In4Ga4As4Bi3Sb (R3m)

This crystal was derived from InGaAsBi (R3m; itself made from GaAs by substitution) by replacing 25% of the Bi by Sb in an ordered pattern.

We optimised the atoms and lattice with plane-wave PBEsol in VASP, keeping the symmetry. For comparison we relaxed it with the machine-learned potential PET-OMat-S and r2SCAN+D3(BJ)-ATM (our DFT code).

Computing times, on virtual CPUs of a shared Intel Xeon (Granite Rapids) server
Method | k-points | One run
PBEsol (VASP) | 3×3×3 | not given
r2SCAN+D3(BJ)-ATM (our DFT code) | 3×3×3 | 72 s on 2 CPUs
HSEsol (our DFT code) | 2×2×2 | 7.6 min on 2 CPUs
PET-OMat-S | n/a | under 1 s on 1 CPU
One run is the wall time to compute the 16-atom cell from scratch, at fixed geometry with those k-points, plus any analysis of its bands, orbitals and charges, which differs between methods.

The crystal is trigonal (R3m). Its primitive cell in extended XYZ format, in Å:
16
Lattice="4.3696 -2.5228 7.1385 0 5.0456 7.1385 -4.3696 -2.5228 7.1385" pbc="T T T"
Ga 0 0 0.142
Ga -2.216 1.28 7.267
Ga 0 -2.559 7.267
Ga 2.216 1.28 7.267
As 0 -2.52 9.724
As 2.183 1.26 9.724
As 0 0 2.591
As -2.183 1.26 9.724
In -2.182 1.26 17.712
In 0 0 10.611
In 2.182 1.26 17.712
In 0 -2.519 17.712
Sb 0 0 13.474
Bi 2.183 -1.26 6.327
Bi 0 2.52 6.327
Bi -2.183 -1.26 6.327

Method | Formation energy (eV/atom) | Volume per atom (Å³) | Bulk modulus (GPa)
PBEsol | −0.081 | 29.51 | n/a
PET-OMat-S | −0.128 | 31.10 | 41
r2SCAN+D3(BJ)-ATM | −0.205 | 29.45 | n/a

It has no band gap in PBEsol.

At 0 K, PBEsol in our DFT code finds no imaginary vibration at the zone centre.